Relaxed structures: Ca2PdAl3

In Ca2PdAl3, one Ca atom in 12 was replaced by Na or Sr. All runs used one cell of 36 atoms, in which the atoms and the lattice relaxed.

Ca2PdAl3 (P63/mmc), relaxed in PBEsol:
{"group": "P6_3/mmc", "cell": {"a": 5.572, "c": 8.803}, "sites": [["Al", "6h", 0.1635, 0.327, 0.25], ["Ca", "4f", "1/3", "2/3", 0.558], ["Pd", "2a", 0, 0, 0]]}

Ca2PdAl3 (P63/mmc), relaxed in r2SCAN+rVV10:
{"group": "P6_3/mmc", "cell": {"a": 5.581, "c": 8.867}, "sites": [["Al", "6h", 0.1634, 0.3268, 0.75], ["Ca", "4f", "1/3", "2/3", 0.0585], ["Pd", "2a", 0, 0, 0]]}

Ca2PdAl3 (P63/mmc), relaxed in HSE06:
{"group": "P6_3/mmc", "cell": {"a": 5.617, "c": 8.898}, "sites": [["Al", "6h", 0.163, 0.326, 0.25], ["Ca", "4f", "1/3", "2/3", 0.5579], ["Pd", "2a", 0, 0, 0]]}

Na substituting for Ca in Ca2PdAl3 (P63/mmc), 1 in 12, relaxed in r2SCAN:
{"group": "R3", "cell": {"a": 9.678, "c": 26.642}, "sites": [["Al", "9b", 0, 0.8306, 0.2502], ["Al", "9b", 0.0001, 0.8294, 0.9169], ["Al", "9b", 0.0002, 0.5029, 0.4165], ["Al", "9b", 0.0004, 0.5044, 0.75], ["Al", "9b", 0.1631, 0.6668, 0.2498], ["Al", "9b", 0.1633, 0.8294, 0.4165], ["Ca", "3a", 0, 0, 0.0195], ["Ca", "3a", 0, 0, 0.1475], ["Ca", "3a", 0, 0, 0.4784], ["Ca", "3a", 0, 0, 0.6859], ["Ca", "3a", 0, 0, 0.8141], ["Ca", "9b", 0.0001, 0.3329, 0.5195], ["Ca", "9b", 0.0061, 0.3394, 0.9811], ["Na", "3a", 0, 0, 0.3532], ["Pd", "9b", 0, 0.6657, 0.1664], ["Pd", "9b", 0.0039, 0.6705, 0.6668]]}

Na substituting for Ca in Ca2PdAl3 (P63/mmc), 1 in 12, relaxed in PBEsol:
{"group": "R3", "cell": {"a": 9.639, "c": 26.364}, "sites": [["Al", "9b", 0, 0.8307, 0.2502], ["Al", "9b", 0.0001, 0.8298, 0.9169], ["Al", "9b", 0.0002, 0.5027, 0.4165], ["Al", "9b", 0.0006, 0.5043, 0.7501], ["Al", "9b", 0.1634, 0.6668, 0.2497], ["Al", "9b", 0.1637, 0.8296, 0.4165], ["Ca", "3a", 0, 0, 0.0193], ["Ca", "3a", 0, 0, 0.1478], ["Ca", "3a", 0, 0, 0.4785], ["Ca", "3a", 0, 0, 0.6857], ["Ca", "3a", 0, 0, 0.8142], ["Ca", "9b", 0.0002, 0.333, 0.5194], ["Ca", "9b", 0.0059, 0.3392, 0.9812], ["Na", "3a", 0, 0, 0.3533], ["Pd", "9b", 0, 0.6628, 0.3334], ["Pd", "9b", 0, 0.6656, 0.1664]]}

Na substituting for Ca in Ca2PdAl3 (P63/mmc), 1 in 12, relaxed in r2SCAN+rVV10:
{"group": "R3", "cell": {"a": 9.651, "c": 26.565}, "sites": [["Al", "9b", 0.0001, 0.8296, 0.917], ["Al", "9b", 0.0002, 0.5028, 0.4165], ["Al", "9b", 0.0003, 0.5042, 0.75], ["Al", "9b", 0.1632, 0.6667, 0.2497], ["Al", "9b", 0.1633, 0.8296, 0.4165], ["Al", "9b", 0.164, 0.6667, 0.9169], ["Ca", "3a", 0, 0, 0.0195], ["Ca", "3a", 0, 0, 0.1475], ["Ca", "3a", 0, 0, 0.4784], ["Ca", "3a", 0, 0, 0.6859], ["Ca", "3a", 0, 0, 0.8141], ["Ca", "9b", 0, 0.3274, 0.3144], ["Ca", "9b", 0.0002, 0.333, 0.5196], ["Na", "3a", 0, 0, 0.3532], ["Pd", "9b", 0, 0.663, 0.3334], ["Pd", "9b", 0, 0.6658, 0.1664]]}

Na substituting for Ca in Ca2PdAl3 (P63/mmc), 1 in 12, relaxed in HSE06:
{"group": "R3", "cell": {"a": 9.713, "c": 26.662}, "sites": [["Al", "9b", 0.0001, 0.8305, 0.2502], ["Al", "9b", 0.0002, 0.5032, 0.4165], ["Al", "9b", 0.0004, 0.5048, 0.7501], ["Al", "9b", 0.1625, 0.6667, 0.5836], ["Al", "9b", 0.1627, 0.6667, 0.2497], ["Al", "9b", 0.1632, 0.8292, 0.4165], ["Ca", "3a", 0, 0, 0.0193], ["Ca", "3a", 0, 0, 0.1477], ["Ca", "3a", 0, 0, 0.4783], ["Ca", "3a", 0, 0, 0.6857], ["Ca", "3a", 0, 0, 0.8142], ["Ca", "9b", 0.0002, 0.333, 0.5194], ["Ca", "9b", 0.0067, 0.34, 0.9813], ["Na", "3a", 0, 0, 0.3533], ["Pd", "9b", 0, 0.6655, 0.1664], ["Pd", "9b", 0, 0.6627, 0.3334]]}

Sr substituting for Ca in Ca2PdAl3 (P63/mmc), 1 in 12, relaxed in r2SCAN:
{"group": "R3", "cell": {"a": 9.727, "c": 26.744}, "sites": [["Al", "9b", 0.0001, 0.8271, 0.4182], ["Al", "9b", 0.0006, 0.8306, 0.7498], ["Al", "9b", 0.0029, 0.5054, 0.5827], ["Al", "9b", 0.1636, 0.8276, 0.2495], ["Al", "9b", 0.1641, 0.6673, 0.7499], ["Al", "9b", 0.1643, 0.8308, 0.5832], ["Ca", "3a", 0, 0, 0.186], ["Ca", "3a", 0, 0, 0.5196], ["Ca", "3a", 0, 0, 0.647], ["Ca", "3a", 0, 0, 0.8524], ["Ca", "3a", 0, 0, 0.9803], ["Ca", "9b", 0.0005, 0.3333, 0.8138], ["Ca", "9b", 0.001, 0.3335, 0.6862], ["Pd", "9b", 0, 0.6628, 0.3335], ["Pd", "9b", 0.0005, 0.6669, 0.4999], ["Sr", "3a", 0, 0, 0.3148]]}

Sr substituting for Ca in Ca2PdAl3 (P63/mmc), 1 in 12, relaxed in PBEsol:
{"group": "R3", "cell": {"a": 9.685, "c": 26.457}, "sites": [["Al", "9b", 0.0002, 0.5024, 0.0835], ["Al", "9b", 0.0007, 0.8309, 0.2501], ["Al", "9b", 0.0025, 0.5053, 0.4171], ["Al", "9b", 0.161, 0.6667, 0.5819], ["Al", "9b", 0.1641, 0.6673, 0.2502], ["Al", "9b", 0.1643, 0.8283, 0.0839], ["Ca", "3a", 0, 0, 0.1475], ["Ca", "3a", 0, 0, 0.3529], ["Ca", "3a", 0, 0, 0.481], ["Ca", "3a", 0, 0, 0.6861], ["Ca", "3a", 0, 0, 0.8139], ["Ca", "9b", 0, 0.3337, 0.8528], ["Ca", "9b", 0.0001, 0.3342, 0.9807], ["Pd", "9b", 0, 0.6671, 0.5001], ["Pd", "9b", 0, 0.663, 0.9999], ["Sr", "3a", 0, 0, 0.0185]]}

Sr substituting for Ca in Ca2PdAl3 (P63/mmc), 1 in 12, relaxed in r2SCAN+rVV10:
{"group": "R3", "cell": {"a": 9.702, "c": 26.658}, "sites": [["Al", "9b", 0.0002, 0.5024, 0.4168], ["Al", "9b", 0.0006, 0.8308, 0.5834], ["Al", "9b", 0.0027, 0.5056, 0.7505], ["Al", "9b", 0.1607, 0.6667, 0.9151], ["Al", "9b", 0.164, 0.6672, 0.5836], ["Al", "9b", 0.1643, 0.8281, 0.4173], ["Ca", "3a", 0, 0, 0.0196], ["Ca", "3a", 0, 0, 0.147], ["Ca", "3a", 0, 0, 0.4806], ["Ca", "3a", 0, 0, 0.6864], ["Ca", "3a", 0, 0, 0.8143], ["Ca", "9b", 0, 0.3338, 0.1863], ["Ca", "9b", 0.0001, 0.3342, 0.3138], ["Pd", "9b", 0.0001, 0.6671, 0.8334], ["Pd", "9b", 0.0038, 0.6705, 0.6665], ["Sr", "3a", 0, 0, 0.3519]]}

Sr substituting for Ca in Ca2PdAl3 (P63/mmc), 1 in 12, relaxed in HSE06:
{"group": "R3", "cell": {"a": 9.762, "c": 26.76}, "sites": [["Al", "9b", 0.0002, 0.5028, 0.0834], ["Al", "9b", 0.0007, 0.8305, 0.2501], ["Al", "9b", 0.0025, 0.5059, 0.4171], ["Al", "9b", 0.1603, 0.6667, 0.5818], ["Al", "9b", 0.1637, 0.6672, 0.2503], ["Al", "9b", 0.1638, 0.8278, 0.0839], ["Ca", "3a", 0, 0, 0.1475], ["Ca", "3a", 0, 0, 0.3529], ["Ca", "3a", 0, 0, 0.4811], ["Ca", "3a", 0, 0, 0.6861], ["Ca", "3a", 0, 0, 0.8139], ["Ca", "9b", 0, 0.3337, 0.8527], ["Ca", "9b", 0.0001, 0.3344, 0.9807], ["Pd", "9b", 0, 0.663, 0.9998], ["Pd", "9b", 0.0002, 0.6664, 0.1668], ["Sr", "3a", 0, 0, 0.0184]]}
